Relaxed structures: Ru3IrCo3

A uniaxial stress strained Ru3IrCo3 along [0001]. Positive strain is tensile. Indices refer to the conventional cell of the ordered crystal (P3m1). The atoms and the rest of the lattice relaxed, so that the only stress is the imposed one.

Ru3IrCo3 (P3m1), -1% uniaxial strain along [0001], spin-polarized, relaxed in PBE (VASP):
{"group": "P3m1", "cell": {"a": 2.678, "c": 28.729}, "sites": [["Co", "1b", "1/3", "2/3", 0.4007], ["Co", "1b", "1/3", "2/3", 0.5333], ["Co", "1c", "2/3", "1/3", 0.039], ["Co", "1c", "2/3", "1/3", 0.1782], ["Co", "1c", "2/3", "1/3", 0.4666], ["Co", "1c", "2/3", "1/3", 0.5992], ["Ir", "1b", "1/3", "2/3", 0.2498], ["Ir", "1c", "2/3", "1/3", 0.3287], ["Ru", "1b", "1/3", "2/3", 0.1087], ["Ru", "1b", "1/3", "2/3", 0.6702], ["Ru", "1b", "1/3", "2/3", 0.8191], ["Ru", "1b", "1/3", "2/3", 0.9683], ["Ru", "1c", "2/3", "1/3", 0.744], ["Ru", "1c", "2/3", "1/3", 0.8943]]}

Ru3IrCo3 (P3m1), -2% uniaxial strain along [0001], spin-polarized, relaxed in PBE (VASP):
{"group": "P3m1", "cell": {"a": 2.685, "c": 28.438}, "sites": [["Co", "1b", "1/3", "2/3", 0.4009], ["Co", "1b", "1/3", "2/3", 0.5329], ["Co", "1c", "2/3", "1/3", 0.0393], ["Co", "1c", "2/3", "1/3", 0.1785], ["Co", "1c", "2/3", "1/3", 0.4666], ["Co", "1c", "2/3", "1/3", 0.5987], ["Ir", "1b", "1/3", "2/3", 0.25], ["Ir", "1c", "2/3", "1/3", 0.3289], ["Ru", "1b", "1/3", "2/3", 0.109], ["Ru", "1b", "1/3", "2/3", 0.6695], ["Ru", "1b", "1/3", "2/3", 0.819], ["Ru", "1b", "1/3", "2/3", 0.9686], ["Ru", "1c", "2/3", "1/3", 0.7436], ["Ru", "1c", "2/3", "1/3", 0.8943]]}

Ru3IrCo3 (P3m1), -3% uniaxial strain along [0001], spin-polarized, relaxed in PBE (VASP):
{"group": "P3m1", "cell": {"a": 2.693, "c": 28.148}, "sites": [["Co", "1b", "1/3", "2/3", 0.4011], ["Co", "1b", "1/3", "2/3", 0.5326], ["Co", "1c", "2/3", "1/3", 0.0396], ["Co", "1c", "2/3", "1/3", 0.1788], ["Co", "1c", "2/3", "1/3", 0.4666], ["Co", "1c", "2/3", "1/3", 0.5981], ["Ir", "1b", "1/3", "2/3", 0.2503], ["Ir", "1c", "2/3", "1/3", 0.3292], ["Ru", "1b", "1/3", "2/3", 0.1094], ["Ru", "1b", "1/3", "2/3", 0.6689], ["Ru", "1b", "1/3", "2/3", 0.8188], ["Ru", "1b", "1/3", "2/3", 0.9689], ["Ru", "1c", "2/3", "1/3", 0.7432], ["Ru", "1c", "2/3", "1/3", 0.8944]]}

Ru3IrCo3 (P3m1), -3% uniaxial strain along [0001], other dimensions held, spin-polarized, relaxed in PBE (VASP):
{"group": "P3m1", "cell": {"a": 2.672, "c": 28.148}, "sites": [["Co", "1b", "1/3", "2/3", 0.4013], ["Co", "1b", "1/3", "2/3", 0.5327], ["Co", "1c", "2/3", "1/3", 0.0396], ["Co", "1c", "2/3", "1/3", 0.1788], ["Co", "1c", "2/3", "1/3", 0.4667], ["Co", "1c", "2/3", "1/3", 0.5981], ["Ir", "1b", "1/3", "2/3", 0.2502], ["Ir", "1c", "2/3", "1/3", 0.3294], ["Ru", "1b", "1/3", "2/3", 0.1093], ["Ru", "1b", "1/3", "2/3", 0.6687], ["Ru", "1b", "1/3", "2/3", 0.8187], ["Ru", "1b", "1/3", "2/3", 0.9689], ["Ru", "1c", "2/3", "1/3", 0.7432], ["Ru", "1c", "2/3", "1/3", 0.8943]]}
